Relaxed structures: Ag2Te

In Ag2Te, every Ag atom was replaced by Li or Cu. Each began in the structure of Ag2Te, and the atoms and the lattice relaxed within its symmetry.

Ag2Te (P63/mmc), relaxed in r2SCAN (VASP):
{"group": "P6_3/mmc", "cell": {"a": 4.574, "c": 8.421}, "sites": [["Ag", "4f", "1/3", "2/3", 0.585], ["Te", "2c", "1/3", "2/3", 0.25]]}

Ag2Te (P63/mmc), relaxed in PBEsol (VASP):
{"group": "P6_3/mmc", "cell": {"a": 4.494, "c": 8.315}, "sites": [["Ag", "4f", "1/3", "2/3", 0.5847], ["Te", "2c", "1/3", "2/3", 0.25]]}

Ag2Te (P63/mmc), relaxed in LDA (GPAW):
{"group": "P6_3/mmc", "cell": {"a": 4.427, "c": 8.211}, "sites": [["Ag", "4f", "1/3", "2/3", 0.5845], ["Te", "2c", "1/3", "2/3", 0.25]]}

Ag2Te (P63/mmc), relaxed in SG4 (VASP):
{"group": "P6_3/mmc", "cell": {"a": 4.48, "c": 8.328}, "sites": [["Ag", "4f", "1/3", "2/3", 0.5846], ["Te", "2c", "1/3", "2/3", 0.25]]}

Ag2Te (P63/mmc), relaxed in HSE06 (VASP):
{"group": "P6_3/mmc", "cell": {"a": 4.591, "c": 8.432}, "sites": [["Ag", "4f", "1/3", "2/3", 0.5857], ["Te", "2c", "1/3", "2/3", 0.25]]}

Li2Te (P63/mmc), relaxed in r2SCAN (VASP) (doubtful):
{"group": "P6_3/mmc", "cell": {"a": 4.456, "c": 8.049}, "sites": [["Li", "4f", "1/3", "2/3", 0.5929], ["Te", "2c", "1/3", "2/3", 0.25]]}

Li2Te (P63/mmc), relaxed in PBEsol (VASP):
{"group": "P6_3/mmc", "cell": {"a": 4.406, "c": 8.005}, "sites": [["Li", "4f", "1/3", "2/3", 0.5933], ["Te", "2c", "1/3", "2/3", 0.25]]}

Li2Te (P63/mmc), relaxed in LDA (GPAW):
{"group": "P6_3/mmc", "cell": {"a": 4.351, "c": 7.901}, "sites": [["Li", "4f", "1/3", "2/3", 0.5934], ["Te", "2c", "1/3", "2/3", 0.25]]}

Li2Te (P63/mmc), relaxed in SG4 (VASP):
{"group": "P6_3/mmc", "cell": {"a": 4.394, "c": 8.006}, "sites": [["Li", "4f", "1/3", "2/3", 0.5931], ["Te", "2c", "1/3", "2/3", 0.25]]}

Li2Te (P63/mmc), relaxed in HSE06 (VASP):
{"group": "P6_3/mmc", "cell": {"a": 4.44, "c": 8.02}, "sites": [["Li", "4f", "1/3", "2/3", 0.5937], ["Te", "2c", "1/3", "2/3", 0.25]]}

Cu2Te (P63/mmc), unstable to distortion according to a learned potential, relaxed in r2SCAN (VASP):
{"group": "P6_3/mmc", "cell": {"a": 4.215, "c": 7.549}, "sites": [["Cu", "4f", "1/3", "2/3", 0.5889], ["Te", "2c", "1/3", "2/3", 0.25]]}

Cu2Te (P63/mmc), unstable to distortion according to a learned potential, relaxed in PBEsol (VASP):
{"group": "P6_3/mmc", "cell": {"a": 4.163, "c": 7.514}, "sites": [["Cu", "4f", "1/3", "2/3", 0.5884], ["Te", "2c", "1/3", "2/3", 0.25]]}

Cu2Te (P63/mmc), unstable to distortion according to a learned potential, relaxed in LDA (GPAW):
{"group": "P6_3/mmc", "cell": {"a": 4.108, "c": 7.42}, "sites": [["Cu", "4f", "1/3", "2/3", 0.5883], ["Te", "2c", "1/3", "2/3", 0.25]]}

Cu2Te (P63/mmc), unstable to distortion according to a learned potential, relaxed in SG4 (VASP):
{"group": "P6_3/mmc", "cell": {"a": 4.141, "c": 7.534}, "sites": [["Cu", "4f", "1/3", "2/3", 0.5879], ["Te", "2c", "1/3", "2/3", 0.25]]}

Cu2Te (P63/mmc), unstable to distortion according to a learned potential, relaxed in HSE06 (VASP):
{"group": "P6_3/mmc", "cell": {"a": 4.265, "c": 7.597}, "sites": [["Cu", "4f", "1/3", "2/3", 0.5893], ["Te", "2c", "1/3", "2/3", 0.25]]}
